Relaxed structures: ZnSiN2

In ZnSiN2, one Si atom in 7 was replaced by Al or Ge. All runs used one cell of 28 atoms, in which the atoms and the lattice relaxed.

Ge substituting for Si in ZnSiN2 (R3m), 1 in 7, relaxed in PBEsol (VASP):
{"group": "R3", "cell": {"a": 8.138, "c": 15.529}, "sites": [["Ge", "3a", 0, 0, 0.9908], ["N", "3a", 0, 0, 0.3678], ["N", "3a", 0, 0, 0.8773], ["N", "9b", 0.0483, 0.2378, 0.554], ["N", "9b", 0.0504, 0.2506, 0.036], ["N", "9b", 0.1409, 0.7124, 0.3673], ["N", "9b", 0.1434, 0.7141, 0.8867], ["Si", "9b", 0.0447, 0.2357, 0.6606], ["Si", "9b", 0.1443, 0.7134, 0.9934], ["Zn", "3a", 0, 0, 0.5035], ["Zn", "9b", 0.0476, 0.2396, 0.1705], ["Zn", "9b", 0.1385, 0.715, 0.5018]]}
